Relaxed structures: Pt3In

A uniaxial stress strained Pt3In along [111]. Positive strain is tensile. The atoms and the rest of the lattice relaxed, so that the only stress is the imposed one.

Pt3In (Pm-3m), relaxed in SCAN+rVV10 (VASP):
{"group": "Pm-3m", "cell": {"a": 3.967}, "sites": [["In", "1a", 0, 0, 0], ["Pt", "3c", 0, 0.5, 0.5]]}

Pt3In (Pm-3m), relaxed in optB88-vdW (CP2K):
{"group": "Pm-3m", "cell": {"a": 4.068}, "sites": [["In", "1a", 0, 0, 0], ["Pt", "3c", 0, 0.5, 0.5]]}

Pt3In (Pm-3m), +0.75% uniaxial strain along [111], relaxed in r2SCAN (our DFT code):
{"group": "R-3m", "cell": {"a": 5.664, "c": 7.005}, "sites": [["In", "3a", 0, 0, 0], ["Pt", "9e", 0, 0.5, 0]]}

Pt3In (Pm-3m), +0.75% uniaxial strain along [111], relaxed in PBEsol (our DFT code):
{"group": "R-3m", "cell": {"a": 5.634, "c": 6.968}, "sites": [["In", "3a", 0, 0, 0], ["Pt", "9e", 0, 0.5, 0]]}

Pt3In (Pm-3m), +0.75% uniaxial strain along [111], relaxed in rev-vdW-DF2 (VASP):
{"group": "R-3m", "cell": {"a": 5.68, "c": 7.026}, "sites": [["In", "3a", 0, 0, 0], ["Pt", "9e", 0, 0.5, 0]]}

Pt3In (Pm-3m), +0.75% uniaxial strain along [111], relaxed in SCAN+rVV10 (VASP):
{"group": "R-3m", "cell": {"a": 5.596, "c": 6.922}, "sites": [["In", "3a", 0, 0, 0], ["Pt", "9e", 0, 0.5, 0]]}

Pt3In (Pm-3m), +0.75% uniaxial strain along [111], relaxed in HSE06 (our DFT code):
{"group": "R-3m", "cell": {"a": 5.651, "c": 6.99}, "sites": [["In", "3a", 0, 0, 0], ["Pt", "9e", 0, 0.5, 0]]}

Pt3In (Pm-3m), +0.75% uniaxial strain along [111], relaxed in optB88-vdW (CP2K):
{"group": "R-3m", "cell": {"a": 5.74, "c": 7.1}, "sites": [["In", "3a", 0, 0, 0], ["Pt", "9e", 0, 0.5, 0]]}

Pt3In (Pm-3m), +1.5% uniaxial strain along [111], relaxed in r2SCAN (our DFT code):
{"group": "R-3m", "cell": {"a": 5.651, "c": 7.057}, "sites": [["In", "3a", 0, 0, 0], ["Pt", "9e", 0, 0.5, 0]]}

Pt3In (Pm-3m), +1.5% uniaxial strain along [111], relaxed in PBEsol (our DFT code):
{"group": "R-3m", "cell": {"a": 5.621, "c": 7.019}, "sites": [["In", "3a", 0, 0, 0], ["Pt", "9e", 0, 0.5, 0]]}

Pt3In (Pm-3m), +1.5% uniaxial strain along [111], relaxed in rev-vdW-DF2 (VASP):
{"group": "R-3m", "cell": {"a": 5.668, "c": 7.078}, "sites": [["In", "3a", 0, 0, 0], ["Pt", "9e", 0, 0.5, 0]]}

Pt3In (Pm-3m), +1.5% uniaxial strain along [111], relaxed in SCAN+rVV10 (VASP):
{"group": "R-3m", "cell": {"a": 5.583, "c": 6.973}, "sites": [["In", "3a", 0, 0, 0], ["Pt", "9e", 0, 0.5, 0]]}

Pt3In (Pm-3m), +1.5% uniaxial strain along [111], relaxed in HSE06 (our DFT code):
{"group": "R-3m", "cell": {"a": 5.638, "c": 7.042}, "sites": [["In", "3a", 0, 0, 0], ["Pt", "9e", 0, 0.5, 0]]}

Pt3In (Pm-3m), +1.5% uniaxial strain along [111], relaxed in optB88-vdW (CP2K):
{"group": "R-3m", "cell": {"a": 5.727, "c": 7.152}, "sites": [["In", "3a", 0, 0, 0], ["Pt", "9e", 0, 0.5, 0]]}

Pt3In (Pm-3m), +2.25% uniaxial strain along [111], relaxed in r2SCAN (our DFT code):
{"group": "R-3m", "cell": {"a": 5.639, "c": 7.109}, "sites": [["In", "3a", 0, 0, 0], ["Pt", "9e", 0, 0.5, 0]]}

Pt3In (Pm-3m), +2.25% uniaxial strain along [111], relaxed in PBEsol (our DFT code):
{"group": "R-3m", "cell": {"a": 5.61, "c": 7.071}, "sites": [["In", "3a", 0, 0, 0], ["Pt", "9e", 0, 0.5, 0]]}

Pt3In (Pm-3m), +2.25% uniaxial strain along [111], relaxed in rev-vdW-DF2 (VASP):
{"group": "R-3m", "cell": {"a": 5.656, "c": 7.13}, "sites": [["In", "3a", 0, 0, 0], ["Pt", "9e", 0, 0.5, 0]]}

Pt3In (Pm-3m), +2.25% uniaxial strain along [111], relaxed in SCAN+rVV10 (VASP):
{"group": "R-3m", "cell": {"a": 5.571, "c": 7.025}, "sites": [["In", "3a", 0, 0, 0], ["Pt", "9e", 0, 0.5, 0]]}

Pt3In (Pm-3m), +2.25% uniaxial strain along [111], relaxed in HSE06 (our DFT code):
{"group": "R-3m", "cell": {"a": 5.627, "c": 7.094}, "sites": [["In", "3a", 0, 0, 0], ["Pt", "9e", 0, 0.5, 0]]}

Pt3In (Pm-3m), +2.25% uniaxial strain along [111], relaxed in optB88-vdW (CP2K):
{"group": "R-3m", "cell": {"a": 5.715, "c": 7.205}, "sites": [["In", "3a", 0, 0, 0], ["Pt", "9e", 0, 0.5, 0]]}

Pt3In (Pm-3m), +2.25% uniaxial strain along [111], other dimensions held, relaxed in r2SCAN (our DFT code):
{"group": "R-3m", "cell": {"a": 5.677, "c": 7.109}, "sites": [["In", "3a", 0, 0, 0], ["Pt", "9e", 0, 0.5, 0]]}

Pt3In (Pm-3m), +2.25% uniaxial strain along [111], other dimensions held, relaxed in PBEsol (our DFT code):
{"group": "R-3m", "cell": {"a": 5.647, "c": 7.071}, "sites": [["In", "3a", 0, 0, 0], ["Pt", "9e", 0, 0.5, 0]]}

Pt3In (Pm-3m), +2.25% uniaxial strain along [111], other dimensions held, relaxed in rev-vdW-DF2 (VASP):
{"group": "R-3m", "cell": {"a": 5.694, "c": 7.13}, "sites": [["In", "3a", 0, 0, 0], ["Pt", "9e", 0, 0.5, 0]]}

Pt3In (Pm-3m), +2.25% uniaxial strain along [111], other dimensions held, relaxed in SCAN+rVV10 (VASP):
{"group": "R-3m", "cell": {"a": 5.61, "c": 7.025}, "sites": [["In", "3a", 0, 0, 0], ["Pt", "9e", 0, 0.5, 0]]}

Pt3In (Pm-3m), +2.25% uniaxial strain along [111], other dimensions held, relaxed in HSE06 (our DFT code):
{"group": "R-3m", "cell": {"a": 5.665, "c": 7.094}, "sites": [["In", "3a", 0, 0, 0], ["Pt", "9e", 0, 0.5, 0]]}

Pt3In (Pm-3m), +2.25% uniaxial strain along [111], other dimensions held, relaxed in optB88-vdW (CP2K):
{"group": "R-3m", "cell": {"a": 5.754, "c": 7.205}, "sites": [["In", "3a", 0, 0, 0], ["Pt", "9e", 0, 0.5, 0]]}
